Relaxed structures: MgCd2S2Se

In MgCd2S2Se, every Mg atom was replaced by Be or Hg. Each began in the structure of MgCd2S2Se, and the atoms and the lattice relaxed within its symmetry.

BeCd2S2Se (I-4m2), relaxed in PBEsol (VASP) (doubtful: two programs disagree under PBEsol):
{"group": "I-4m2", "cell": {"a": 3.873, "c": 17.415}, "sites": [["Be", "2a", 0, 0, 0], ["Cd", "4e", 0, 0, 0.349], ["S", "4f", 0, 0.5, 0.5593], ["Se", "2c", 0, 0.5, 0.25]]}

HgCd2S2Se (I-4m2), relaxed in LDA (Quantum ESPRESSO):
{"group": "I-4m2", "cell": {"a": 4.153, "c": 17.5}, "sites": [["Cd", "4e", 0, 0, 0.3384], ["Hg", "2a", 0, 0, 0], ["S", "4f", 0, 0.5, 0.5819], ["Se", "2c", 0, 0.5, 0.25]]}
